Relaxed structures: In4BN2As3

In In4BN2As3, a fraction x of the In atoms was replaced by Al. Every composition used one cell of 20 atoms with 8 of these sites, and the atoms and the lattice relaxed.

In4BN2As3 (Cm), relaxed in PBEsol (VASP):
{"group": "Cm", "cell": {"a": 6.53, "b": 3.761, "c": 16.283, "beta": 97.74}, "sites": [["As", "2a", 0.1126, 0.5, 0.8377], ["As", "2a", 0.1976, 0, 0.5947], ["As", "2a", 0.3934, 0, 0.1796], ["B", "2a", 0.4615, 0.5, 0.8835], ["In", "2a", 0.0582, 0.5, 0.6766], ["In", "2a", 0.1436, 0, 0.4305], ["In", "2a", 0.2533, 0.5, 0.2603], ["In", "2a", 0.3393, 0, 0.0172], ["N", "2a", 0.2981, 0.5, 0.3933], ["N", "2a", 0.4924, 0.5, 0.9766]]}

Al4BN2As3 (Cm), relaxed in PBEsol (VASP):
{"group": "Cm", "cell": {"a": 6.024, "b": 3.458, "c": 15.089, "beta": 97.69}, "sites": [["Al", "2a", 0.1587, 0.5, 0.9776], ["Al", "2a", 0.2455, 0, 0.7343], ["Al", "2a", 0.3591, 0.5, 0.5759], ["Al", "2a", 0.4452, 0, 0.3323], ["As", "2a", 0.1047, 0.5, 0.8149], ["As", "2a", 0.3039, 0.5, 0.4121], ["As", "2a", 0.3887, 0, 0.1682], ["B", "2a", 0.0379, 0, 0.1156], ["N", "2a", 0.0034, 0, 0.0114], ["N", "2a", 0.203, 0, 0.6076]]}
